Computed properties of Sc2NiAgC (P4/mmm)

Sc2NiAgC was built from Y2NiAgC (P4/mmm) by replacing Y by Sc.

How was it computed?
Structure relaxed by r2SCAN in our DFT code. Relaxed separately: PBEsol (our DFT code).

Computing times, on virtual CPUs of a shared AMD EPYC server
Method | k-points | One run
r2SCAN (our DFT code) | 7×7×10 | 28 s on 1 CPU
PBEsol (our DFT code) | 7×7×10 | 19 s on 1 CPU
HSE06 (our DFT code) | 6×6×8 | 55 s on 2 CPUs
One run is the wall time to compute the 5-atom cell from scratch, at fixed geometry with those k-points, plus any analysis of its bands, orbitals and charges, which differs between methods.

The properties listed below are for a state with no moment on Ni. The formation energy's elemental references include diamond-cubic C. The plasma energy is the unscreened one, from the bands' slopes on the Fermi surface, which was sampled on a fine grid of its own, and not on the k-mesh. It is not the plasmon's energy, which is shifted by transitions between bands. Among metals that have been measured, Drude fits to optical data mostly come within 10% of such values for simple and noble metals. They are up to about 40% lower for transition metals and their compounds, and lower still for strongly correlated ones. The mean over directions is a root mean square. The product ρλ of resistivity and mean free path follows from the Fermi surface alone, which was sampled on a fine grid of its own, and not on the k-mesh. It assumes one mean free path λ for all electrons, and gives neither ρ nor λ by itself. The smaller it is, the less resistivity a thin film's or wire's surfaces add. As a guide to real films it is rough: among metals that have been measured, fits to resistivity against thickness match it for some, and are larger for most, at times tenfold. The mean over directions is a harmonic one.

Where are the atoms?
The crystal is tetragonal (P4/mmm). Its primitive cell in extended XYZ format, in Å:
5
Lattice="4.5766 0 0 0 4.5766 0 0 0 3.6855" pbc="T T T"
C 0 0 1.843
Ni 0 0 0
Sc 0 2.288 1.843
Sc 2.288 0 1.843
Ag 2.288 2.288 0

What does the calculation predict?
Formation energy (eV/atom): r2SCAN gives −0.452, PBEsol gives −0.424
Volume per atom (Å³): r2SCAN gives 15.44, PBEsol gives 15.08
Drude plasma energy (mean over directions), in eV: r2SCAN gives 4.37, PBEsol gives 4.32
Resistivity times mean free path, ρλ (mean over directions), in 10⁻¹⁶ Ω m²: r2SCAN gives 11.8, PBEsol gives 11.2

It has no band gap in r2SCAN, and the states at the Fermi level are mainly Sc d and Ni d. It has none in HSE06 either. VdW-DF2 in the program VASP disagrees on the volume per atom, giving 16.56 Å³.

What is known of its stability?
At 0 K, PBEsol finds an imaginary vibration in a supercell of 80 atoms, which may only come from too few k-points, though PBEsol in the program VASP finds no imaginary vibration at the zone centre.